Relaxed structures: Ag3PSe4

Biaxial strain was applied to Ag3PSe4 in the (100) plane. Positive strain is tensile. The atoms and the rest of the lattice relaxed, so that the only stress is the imposed one.

Ag3PSe4 (Pmn21), -0.8% biaxial strain in the (100) plane, relaxed in r2SCAN (VASP):
{"group": "Pmn2_1", "cell": {"a": 8.017, "b": 7.278, "c": 6.619}, "sites": [["Ag", "2a", 0, 0.8329, 0.9453], ["Ag", "4b", 0.2057, 0.7234, 0.569], ["P", "2a", 0, 0.2018, 0.5398], ["Se", "2a", 0, 0.1889, 0.8749], ["Se", "2a", 0, 0.9344, 0.376], ["Se", "4b", 0.2237, 0.3637, 0.4443]]}

Ag3PSe4 (Pmn21), -0.8% biaxial strain in the (100) plane, relaxed in PBEsol (VASP):
{"group": "Pmn2_1", "cell": {"a": 7.904, "b": 7.21, "c": 6.489}, "sites": [["Ag", "2a", 0, 0.8324, 0.9391], ["Ag", "4b", 0.203, 0.7217, 0.5676], ["P", "2a", 0, 0.2003, 0.5418], ["Se", "2a", 0, 0.1881, 0.8868], ["Se", "2a", 0, 0.9313, 0.3678], ["Se", "4b", 0.2276, 0.3665, 0.4459]]}

Ag3PSe4 (Pmn21), -0.8% biaxial strain in the (100) plane, relaxed in HSE06 (VASP) (doubtful: this method may have relaxed the cell to another structure than the given one):
{"group": "Pmn2_1", "cell": {"a": 8.217, "b": 7.158, "c": 6.82}, "sites": [["Ag", "2a", 0, 0.8537, 0.0081], ["Ag", "4b", 0.2345, 0.6976, 0.5517], ["P", "2a", 0, 0.1876, 0.5307], ["Se", "2a", 0, 0.1935, 0.855], ["Se", "2a", 0, 0.9029, 0.4045], ["Se", "4b", 0.2219, 0.3384, 0.4304]]}

Ag3PSe4 (Pmn21), +0.8% biaxial strain in the (100) plane, relaxed in r2SCAN (VASP):
{"group": "Pmn2_1", "cell": {"a": 7.893, "b": 7.396, "c": 6.726}, "sites": [["Ag", "2a", 0, 0.8418, 0.9473], ["Ag", "4b", 0.2033, 0.7184, 0.57], ["P", "2a", 0, 0.2011, 0.5391], ["Se", "2a", 0, 0.1898, 0.87], ["Se", "2a", 0, 0.9367, 0.3793], ["Se", "4b", 0.2263, 0.362, 0.4435]]}

Ag3PSe4 (Pmn21), +0.8% biaxial strain in the (100) plane, relaxed in PBEsol (VASP):
{"group": "Pmn2_1", "cell": {"a": 7.784, "b": 7.326, "c": 6.593}, "sites": [["Ag", "2a", 0, 0.8398, 0.9423], ["Ag", "4b", 0.201, 0.7167, 0.5684], ["P", "2a", 0, 0.1993, 0.541], ["Se", "2a", 0, 0.1881, 0.8817], ["Se", "2a", 0, 0.933, 0.3715], ["Se", "4b", 0.2297, 0.3651, 0.4445]]}

Ag3PSe4 (Pmn21), +0.8% biaxial strain in the (100) plane, relaxed in HSE06 (VASP) (doubtful: this method may have relaxed the cell to another structure than the given one):
{"group": "Pmn2_1", "cell": {"a": 8.071, "b": 7.273, "c": 6.93}, "sites": [["Ag", "2a", 0, 0.8601, 0.0125], ["Ag", "4b", 0.2333, 0.692, 0.5527], ["P", "2a", 0, 0.1872, 0.5304], ["Se", "2a", 0, 0.1919, 0.8502], ["Se", "2a", 0, 0.9067, 0.4052], ["Se", "4b", 0.2246, 0.3376, 0.4295]]}

Ag3PSe4 (Pmn21), +1.6% biaxial strain in the (100) plane, relaxed in r2SCAN (VASP):
{"group": "Pmn2_1", "cell": {"a": 7.838, "b": 7.455, "c": 6.779}, "sites": [["Ag", "2a", 0, 0.8461, 0.9481], ["Ag", "4b", 0.203, 0.7163, 0.5704], ["P", "2a", 0, 0.2006, 0.5386], ["Se", "2a", 0, 0.1903, 0.8675], ["Se", "2a", 0, 0.9376, 0.3814], ["Se", "4b", 0.2276, 0.361, 0.4431]]}

Ag3PSe4 (Pmn21), +1.6% biaxial strain in the (100) plane, relaxed in PBEsol (VASP):
{"group": "Pmn2_1", "cell": {"a": 7.732, "b": 7.384, "c": 6.645}, "sites": [["Ag", "2a", 0, 0.8434, 0.9435], ["Ag", "4b", 0.2007, 0.7145, 0.5688], ["P", "2a", 0, 0.1987, 0.5406], ["Se", "2a", 0, 0.1881, 0.8793], ["Se", "2a", 0, 0.9337, 0.3738], ["Se", "4b", 0.2307, 0.3641, 0.4439]]}

Ag3PSe4 (Pmn21), +1.6% biaxial strain in the (100) plane, relaxed in HSE06 (VASP) (doubtful: this method may have relaxed the cell to another structure than the given one):
{"group": "Pmn2_1", "cell": {"a": 8.005, "b": 7.331, "c": 6.985}, "sites": [["Ag", "2a", 0, 0.8634, 0.0145], ["Ag", "4b", 0.2329, 0.6897, 0.5532], ["P", "2a", 0, 0.1872, 0.5301], ["Se", "2a", 0, 0.1913, 0.8477], ["Se", "2a", 0, 0.9086, 0.4057], ["Se", "4b", 0.2259, 0.3373, 0.4291]]}

Ag3PSe4 (Pmn21), +1.6% biaxial strain in the (100) plane, other dimensions held, relaxed in r2SCAN (VASP):
{"group": "Pmn2_1", "cell": {"a": 7.953, "b": 7.455, "c": 6.779}, "sites": [["Ag", "2a", 0, 0.8417, 0.9478], ["Ag", "4b", 0.2061, 0.7166, 0.5694], ["P", "2a", 0, 0.1986, 0.5389], ["Se", "2a", 0, 0.1882, 0.8679], ["Se", "2a", 0, 0.9343, 0.3835], ["Se", "4b", 0.2252, 0.3588, 0.4428]]}

Ag3PSe4 (Pmn21), +1.6% biaxial strain in the (100) plane, other dimensions held, relaxed in PBEsol (VASP):
{"group": "Pmn2_1", "cell": {"a": 7.841, "b": 7.384, "c": 6.645}, "sites": [["Ag", "2a", 0, 0.8396, 0.9433], ["Ag", "4b", 0.2034, 0.7144, 0.5679], ["P", "2a", 0, 0.1969, 0.5408], ["Se", "2a", 0, 0.1863, 0.8796], ["Se", "2a", 0, 0.9303, 0.376], ["Se", "4b", 0.2286, 0.362, 0.4436]]}
